Relaxed structures: PrPt3

Films of PrPt3 with (111) faces were cut to different thicknesses. Each has the bulk's composition, and bare surfaces. The in-plane lattice was held at the bulk's, and all atoms relaxed.

PrPt3 (Pm-3m), spin-polarized, relaxed in PBEsol (VASP):
{"group": "Pm-3m", "cell": {"a": 4.102}, "sites": [["Pr", "1a", 0, 0, 0], ["Pt", "3c", 0, 0.5, 0.5]]}

The (111) surface of PrPt3 (Pm-3m), 4.7 Å film, spin-polarized, relaxed in PBEsol (VASP):
8
Lattice="5.8016 0 0 -2.9008 5.0243 0 0 0 15.3682" pbc="T T F"
Pr 2.901 1.675 6.212
Pt 0 1.754 6.634
Pt -1.381 4.147 6.634
Pt 1.381 4.147 6.634
Pt 1.519 0.877 8.734
Pt 4.282 0.877 8.734
Pt 2.901 3.27 8.734
Pr 0 3.35 9.156
